Relaxed structures: Sb2B3N5

Hydrostatic pressure was applied to Sb2B3N5. The atoms and the lattice relaxed at each pressure.

Sb2B3N5 (R3m), unstable to distortion according to a learned potential, relaxed in r2SCAN (VASP):
{"group": "R3m", "cell": {"a": 2.845, "c": 40.877}, "sites": [["B", "3a", 0, 0, 0.1857], ["B", "3a", 0, 0, 0.418], ["B", "3a", 0, 0, 0.8021], ["N", "3a", 0, 0, 0.0738], ["N", "3a", 0, 0, 0.2224], ["N", "3a", 0, 0, 0.4562], ["N", "3a", 0, 0, 0.6493], ["N", "3a", 0, 0, 0.8397], ["Sb", "3a", 0, 0, 0.0141], ["Sb", "3a", 0, 0, 0.5888]]}

Sb2B3N5 (R3m), at 2.5 GPa, relaxed in PBEsol (VASP):
{"group": "R3m", "cell": {"a": 2.827, "c": 40.369}, "sites": [["B", "3a", 0, 0, 0.1859], ["B", "3a", 0, 0, 0.4175], ["B", "3a", 0, 0, 0.802], ["N", "3a", 0, 0, 0.0733], ["N", "3a", 0, 0, 0.223], ["N", "3a", 0, 0, 0.4561], ["N", "3a", 0, 0, 0.648], ["N", "3a", 0, 0, 0.84], ["Sb", "3a", 0, 0, 0.014], ["Sb", "3a", 0, 0, 0.5901]]}

Sb2B3N5 (R3m), at 5 GPa, relaxed in PBEsol (VASP):
{"group": "R3m", "cell": {"a": 2.816, "c": 40.16}, "sites": [["B", "3a", 0, 0, 0.1981], ["B", "3a", 0, 0, 0.5827], ["B", "3a", 0, 0, 0.814], ["N", "3a", 0, 0, 0.1599], ["N", "3a", 0, 0, 0.3524], ["N", "3a", 0, 0, 0.5439], ["N", "3a", 0, 0, 0.7768], ["N", "3a", 0, 0, 0.9269], ["Sb", "3a", 0, 0, 0.4095], ["Sb", "3a", 0, 0, 0.9859]]}

Sb2B3N5 (R3m), at 10 GPa, relaxed in PBEsol (VASP):
{"group": "R3m", "cell": {"a": 2.797, "c": 39.822}, "sites": [["B", "3a", 0, 0, 0.1981], ["B", "3a", 0, 0, 0.5829], ["B", "3a", 0, 0, 0.8139], ["N", "3a", 0, 0, 0.1598], ["N", "3a", 0, 0, 0.3528], ["N", "3a", 0, 0, 0.544], ["N", "3a", 0, 0, 0.7765], ["N", "3a", 0, 0, 0.9272], ["Sb", "3a", 0, 0, 0.409], ["Sb", "3a", 0, 0, 0.9858]]}

Sb2B3N5 (R3m), at 10 GPa, relaxed in r2SCAN (VASP):
{"group": "R3m", "cell": {"a": 2.803, "c": 39.903}, "sites": [["B", "3a", 0, 0, 0.1862], ["B", "3a", 0, 0, 0.4172], ["B", "3a", 0, 0, 0.802], ["N", "3a", 0, 0, 0.0726], ["N", "3a", 0, 0, 0.2235], ["N", "3a", 0, 0, 0.4559], ["N", "3a", 0, 0, 0.6476], ["N", "3a", 0, 0, 0.8401], ["Sb", "3a", 0, 0, 0.0141], ["Sb", "3a", 0, 0, 0.5907]]}
